Computed properties of NaLiCu2O2 (Immm)

This crystal was modelled from LiCuO (Cmme; itself made from Cu2O by substitution) by relaxing it anew from a structure of space group I4/mmm, then replacing 50% of the Li by Na in an ordered pattern.

How was it computed?
The geometry is from PBEsol (our DFT code, 420 eV cutoff) under symmetry constraints. Single-point runs followed with the hybrid HSE06+D4 (our DFT code) and local-orbital PBEsol+U (SIESTA; U = 5.5 eV on Cu 3d). Values from the machine-learned potential MACE-MPA-0 follow a separate relaxation.

Computing times, on virtual CPUs of a shared Intel Xeon (Granite Rapids) server
Method | k-points | One run
PBEsol (our DFT code) | 7×7×7 | 1.9 min on 1 CPU
PBEsol+U (SIESTA) | 7×7×7 | not given
r2SCAN (our DFT code) | 7×7×7 | 78 s on 2 CPUs
HSE06+D4 (our DFT code) | 4×4×4 | 75 s on 6 CPUs
MACE-MPA-0 | n/a | under 1 s on 1 CPU
One run is the wall time to compute the 12-atom cell from scratch, at fixed geometry with those k-points, plus any analysis of its bands, orbitals and charges, which differs between methods.

In PBEsol, the conduction edge lies off the points of symmetry and was only roughly located, which at times puts the electron mass 10% or more off. In PBEsol+U, the valence edge lies off the points of symmetry and was only roughly located, which at times puts the hole mass 10% or more off.

What does the calculation predict?
Band gap (eV): PBEsol gives 1.46, HSE06+D4 gives 2.51, PBEsol+U gives 1.75
Formation energy (eV/atom): PBEsol gives −1.044, MACE-MPA-0 gives −1.147
Volume per atom (Å³): PBEsol gives 13.29, MACE-MPA-0 gives 14.08
Harmonic-mean electron mass (m_e): PBEsol gives 0.792, PBEsol+U gives 0.706
Harmonic-mean hole mass (m_e): PBEsol+U gives 3.89

In PBEsol the gap is indirect; the valence edge is mainly O p and Cu d.

What is known of its stability?
At 0 K, PBEsol finds it unstable, with imaginary vibration at the zone centre (down to 100i cm⁻¹).

Where are the atoms?
data_NaLiCu2O2
_symmetry_space_group_name_H-M 'Immm'
_symmetry_Int_Tables_number 71
_cell_length_a 4.476
_cell_length_b 8.233
_cell_length_c 8.656
_cell_angle_alpha 90
_cell_angle_beta 90
_cell_angle_gamma 90
loop_
_atom_site_label
_atom_site_fract_x
_atom_site_fract_y
_atom_site_fract_z
Na1 0 0.1797 0.5
Li1 0 0.5 0.1473
O1 0 0.3137 0
O2 0 0 0.297
Cu1 0 0.1577 0.1516

Na has 4 O at 2.24 to 2.30 Å.